Relaxed structures: TiNiSi2

The outermost plane of Ti on both faces of a (100) film of TiNiSi2 was replaced by Zr, Nb or Hf. The film has 16 atoms in its cell. They relaxed, at the in-plane lattice that an earlier step gave it.

A (100) film of TiNiSi2, about 8 Å thick (on the ordered crystal's own axes), relaxed in PBE (VASP):
16
Lattice="5.5241 0 0 0 4.9858 0 0 0 18.7082" pbc="T T F"
Si 4.128 3.122 6.378
Si 0.752 4.395 6.363
Ni 0.546 1.827 6.551
Ti 3.276 0.589 6.692
Ti 2.279 3.195 8.348
Si 1.452 0.706 8.397
Si 4.679 1.808 8.404
Ni 4.954 4.301 8.43
Ni 0.57 1.808 10.279
Si 4.072 3.199 10.311
Si 0.845 4.301 10.304
Ti 3.245 0.702 10.361
Ti 2.248 3.082 12.016
Ni 4.978 4.319 12.157
Si 1.397 0.629 12.331
Si 4.772 1.903 12.346

A (100) film of TiNiSi2, about 8 Å thick (on the ordered crystal's own axes), with Zr for the outermost Ti, relaxed in PBE (VASP):
16
Lattice="5.5241 0 0 0 4.9858 0 0 0 18.9828" pbc="T T F"
Si 4.184 3.115 6.486
Si 0.713 4.398 6.491
Zr 3.276 0.6 6.66
Ni 0.559 1.811 6.683
Si 1.449 0.703 8.544
Si 4.69 1.817 8.547
Ti 2.278 3.195 8.485
Ni 4.951 4.303 8.566
Ni 0.573 1.81 10.417
Si 4.075 3.196 10.439
Si 0.834 4.31 10.436
Ti 3.247 0.703 10.497
Zr 2.248 3.093 12.323
Ni 4.965 4.304 12.299
Si 1.341 0.623 12.496
Si 4.811 1.906 12.492

A (100) film of TiNiSi2, about 8 Å thick (on the ordered crystal's own axes), with Nb for the outermost Ti, relaxed in PBE (VASP):
16
Lattice="5.5241 0 0 0 4.9858 0 0 0 18.9828" pbc="T T F"
Si 4.089 3.118 6.458
Si 0.751 4.417 6.486
Ni 0.558 1.865 6.68
Nb 3.283 0.607 6.857
Si 1.431 0.681 8.539
Si 4.701 1.823 8.534
Ti 2.277 3.174 8.494
Ni 4.958 4.257 8.573
Ni 0.566 1.764 10.41
Si 4.093 3.174 10.444
Si 0.823 4.316 10.449
Ti 3.247 0.681 10.489
Nb 2.242 3.1 12.125
Ni 4.967 4.358 12.303
Si 1.435 0.625 12.525
Si 4.773 1.925 12.497

A (100) film of TiNiSi2, about 8 Å thick (on the ordered crystal's own axes), with Hf for the outermost Ti, relaxed in PBE (VASP):
16
Lattice="5.5241 0 0 0 4.9858 0 0 0 18.9828" pbc="T T F"
Si 4.167 3.11 6.449
Si 0.735 4.379 6.483
Hf 3.272 0.595 6.708
Ni 0.556 1.793 6.67
Si 1.437 0.711 8.548
Si 4.699 1.844 8.544
Ti 2.272 3.201 8.492
Ni 4.946 4.311 8.545
Ni 0.578 1.818 10.438
Si 4.087 3.203 10.435
Si 0.825 4.337 10.439
Ti 3.252 0.708 10.491
Hf 2.252 3.088 12.275
Ni 4.968 4.285 12.313
Si 1.357 0.617 12.534
Si 4.789 1.886 12.5
